Tetragonal MgAuAg from first principles

MgAuAg was modelled from ScAuAg (I4mm) by replacing Sc by Hf, then replacing Hf by Mg.

How was it computed?
Our DFT code relaxed the cell in PBEsol, with our DFT code's soft PAW datasets, plane waves to 420 eV, Gaussian smearing of 0.1 eV. That geometry also served for the hybrid HSE06 (our DFT code). A copy was also relaxed with the machine-learned potential MACE-MPA-0 and r2SCAN (VASP).

Computing times, on virtual CPUs of a shared AMD EPYC server
Method | k-points | One run
PBEsol (our DFT code) | 12×12×12 | 34 s on 1 CPU
OFR2 (VASP) | 12×12×12 | not given
r2SCAN (VASP) | 12×12×12 | not given
HISS (our DFT code) | 10×10×10 | 2.6 min on 4 CPUs
HSE06 (our DFT code) | 10×10×10 | 1.7 min on 4 CPUs
MACE-MPA-0 | n/a | under 1 s on 1 CPU
One run is the wall time to compute the 3-atom cell from scratch, at fixed geometry with those k-points, plus any analysis of its bands, orbitals and charges, which differs between methods.

The Fermi velocity is from interpolated bands, which at times puts it 10 to 20% too low. HSE06 tends to make a metal's bands too wide and its moments too large, so a GGA is often nearer to measurement. The density of states is a broadened average over interpolated bands, and can be 20% or more from the value at the Fermi level itself.

Where are the atoms?
The crystal is tetragonal (I4mm). Its primitive cell in extended XYZ format, in Å:
3
Lattice="0 -3.4126 0 -3.4126 0 0 1.7063 -1.7063 -4.4397" pbc="T T T"
Mg 0 -3.413 -0.011
Ag -1.706 -1.706 -1.509
Au 0 -3.413 -3.041

What does the calculation predict?
Property | PBEsol | HSE06 | MACE-MPA-0 | r2SCAN
Formation energy (eV/atom) | −0.343 | n/a | −0.360 | −0.344
Volume per atom (Å³) | 17.23 | n/a | 18.27 | 17.58
Bulk modulus (GPa) | n/a | n/a | 78 | n/a
Density of states at E_F (states/eV per atom) | 0.30 | 0.26 | n/a | 0.28
Mean Fermi velocity (10⁵ m/s) | 11.6 | 13.5 | n/a | 12.2

It has no band gap in PBEsol. It has none in HISS or HSE06 either.

What is known of its stability?
At 0 K, MACE-MPA-0 finds no imaginary vibration in a supercell of 24 atoms.